GaAlB2N4 (P-6m2)

The starting structure is that of BN (P-6m2), with 1/4 of the B replaced by Ga and 1/4 of the B replaced by Al in one ordered arrangement.

rev-vdW-DF2: plane-wave DFT (VASP), gave the structure
LDA: plane-wave DFT (GPAW), at the rev-vdW-DF2 geometry

Computing times, on virtual CPUs of a shared server
Method | k-points | One run
rev-vdW-DF2 (VASP) | 14×14×3 | not given
LDA (GPAW) | 14×14×3 | 2.3 min on 2 CPUs
One run is the wall time to compute the 8-atom cell from scratch, at fixed geometry with those k-points, plus any analysis of its bands, orbitals and charges, which differs between methods.

A machine-learned potential finds that this structure, once disturbed, distorts and gains at least 592 meV per atom.

The crystal is hexagonal, P-6m2 (No. 187), with a = 2.911 Å, c = 12.779 Å. Its sites are B 2i (2/3, 1/3, 0.2576); N 2g (0, 0, 0.2575), 1c (1/3, 2/3, 0), 1d (1/3, 2/3, 1/2); Al 1b (0, 0, 1/2); Ga 1a (0, 0, 0). Al has 3 N at 1.68 Å; Ga has 3 N at 1.68 Å; B has 3 N at 1.68 Å.

Property | rev-vdW-DF2 | LDA
Band gap (eV) | 1.31 | 1.44
Formation energy (eV/atom) | −0.252 | n/a
Volume per atom (Å³) | 11.72 | n/a
Harmonic-mean electron mass (m_e) | 0.773 | 0.746
Harmonic-mean hole mass (m_e) | 0.54 | 0.53

In rev-vdW-DF2 the gap is indirect; the conduction edge is mainly B p.